Relaxed structures: NiS6F2

In NiS6F2, every Ni atom was replaced by Pd or Pt. Each began in the structure of NiS6F2, and the atoms and the lattice relaxed within its symmetry.

NiS6F2 (C2/m), relaxed in optB88-vdW (SIESTA):
{"group": "C2/m", "cell": {"a": 7.74, "b": 11.302, "c": 3.97, "beta": 106.32}, "sites": [["F", "4g", 0, 0.1612, 0], ["Ni", "2a", 0, 0, 0], ["S", "4i", 0.2336, 0, 0.4765], ["S", "8j", 0.1229, 0.3504, 0.6844]]}

PdS6F2 (C2/m), relaxed in rVV10 (our DFT code):
{"group": "C2/m", "cell": {"a": 8.047, "b": 11.332, "c": 4.129, "beta": 107.72}, "sites": [["F", "4g", 0, 0.1758, 0], ["Pd", "2a", 0, 0, 0], ["S", "4i", 0.2485, 0.5, 0.5279], ["S", "8j", 0.1184, 0.3522, 0.6823]]}

PtS6F2 (C2/m), relaxed in rVV10 (our DFT code):
{"group": "C2/m", "cell": {"a": 8.203, "b": 11.372, "c": 4.141, "beta": 109.25}, "sites": [["F", "4g", 0, 0.1763, 0], ["Pt", "2a", 0, 0, 0], ["S", "4i", 0.2473, 0.5, 0.537], ["S", "8j", 0.1168, 0.3524, 0.6871]]}

PtS6F2 (C2/m), relaxed in optB88-vdW (SIESTA):
{"group": "C2/m", "cell": {"a": 8.084, "b": 11.335, "c": 4.08, "beta": 107.97}, "sites": [["F", "4g", 0, 0.1761, 0], ["Pt", "2a", 0, 0, 0], ["S", "4i", 0.247, 0, 0.4803], ["S", "8j", 0.1195, 0.3506, 0.6847]]}

PtS6F2 (C2/m), held on the lattice of NiS6F2, relaxed in r2SCAN+rVV10 (our DFT code):
{"group": "C2/m", "cell": {"a": 7.807, "b": 11.21, "c": 4.047, "beta": 108.74}, "sites": [["F", "4g", 0, 0.1754, 0], ["Pt", "2a", 0, 0, 0], ["S", "4i", 0.248, 0.5, 0.5248], ["S", "8j", 0.1218, 0.3527, 0.6853]]}

PtS6F2 (C2/m), held on the lattice of NiS6F2, relaxed in rVV10 (our DFT code):
{"group": "C2/m", "cell": {"a": 7.874, "b": 11.264, "c": 4.082, "beta": 108.12}, "sites": [["F", "4g", 0, 0.1778, 0], ["Pt", "2a", 0, 0, 0], ["S", "4i", 0.2492, 0, 0.4812], ["S", "8j", 0.1211, 0.3509, 0.6827]]}
